Crystal record: SrLa2SnO6 (R-3)

SrLa2SnO6 was modelled from CaLa2SnO6 (R-3) by replacing Ca by Sr.

Method
We optimised the atoms and lattice with plane-wave HSE06 in VASP, keeping the symmetry. We then ran G0W0@HSE06 (VASP) on the result. For comparison we relaxed it with r2SCAN (VASP).

Computing times, on virtual CPUs of a shared AMD EPYC server
Method | k-points | One run
HSE06 (VASP) | 3×3×3 | 7.7 min on 16 CPUs
r2SCAN (VASP) | 5×5×5 | 10 min on 2 CPUs
SCAN (VASP) | 5×5×5 | 2.5 min on 4 CPUs
DSH (VASP) | 3×3×3 | 3.8 min on 16 CPUs
G0W0@HSE06 (VASP) | 3×3×3 | 41 min on 16 CPUs
evGW0@r2SCAN (VASP) | 3×3×3 | 16 min on 16 CPUs
G0W0+BSE (VASP) | 4×4×4 | 9.2 min on 16 CPUs
One run is the wall time to compute the 10-atom cell from scratch, at fixed geometry with those k-points, plus any analysis of its bands, orbitals and charges, which differs between methods. One run of DSH (VASP) leaves out the run for its permittivity. Semilocal runs correct the energies, forces and stresses of HSE06 (VASP) for a coarse k-mesh, and a single run's time leaves them out. The time of a method with +BSE in its name includes its semilocal bands and screening, but not the run whose gap it borrows.

The G0W0@HSE06 k-mesh misses a band edge, which was reached by a step of 0.17 eV along the r2SCAN bands. The HSE06 k-mesh is coarse, which can put its gap about 0.05 eV off.

Structure
The crystal is trigonal (R-3). Its primitive cell in JSON:
{"lattice_angstrom": [[-3.0591, -1.7662, -4.844], [0.0, 3.5323, -4.844], [3.0591, -1.7662, -4.844]], "species": ["O", "O", "O", "O", "O", "O", "Sr", "Sn", "La", "La"], "fractional": [[0.1926, 0.8948, 0.6525], [0.8948, 0.6525, 0.1926], [0.6525, 0.1926, 0.8948], [0.8074, 0.1052, 0.3475], [0.3475, 0.8074, 0.1052], [0.1052, 0.3475, 0.8074], [0.5, 0.5, 0.5], [0.0, 0.0, 0.0], [0.2247, 0.2247, 0.2247], [0.7753, 0.7753, 0.7753]]}

Properties
Band gap (eV): HSE06 gives 5.35, G0W0@HSE06 gives 5.88, r2SCAN gives 4.40
Formation energy (eV/atom): HSE06 gives −2.889, r2SCAN gives −3.064
Volume per atom (Å³): HSE06 gives 15.70, r2SCAN gives 15.69
Harmonic-mean electron mass (m_e): HSE06 gives 0.454, r2SCAN gives 0.524

In HSE06 the gap is indirect. The self-consistent evGW0@r2SCAN in the program VASP gives a band gap of 5.92 eV. Excitons were added by the Bethe-Salpeter equation (G0W0+BSE, in VASP), on PBEsol bands moved rigidly to the gap of G0W0@HSE06. The equation's k-mesh and limited bands can put its refractive index 5% off, or 10% near the absorption edge. Too narrow a borrowed gap puts the excitons too low by as much, and an index too high. In G0W0+BSE, the mean refractive index at 589 nm is 2.03.

Stability
At 0 K, PBEsol in the program VASP finds no imaginary vibration at the zone centre.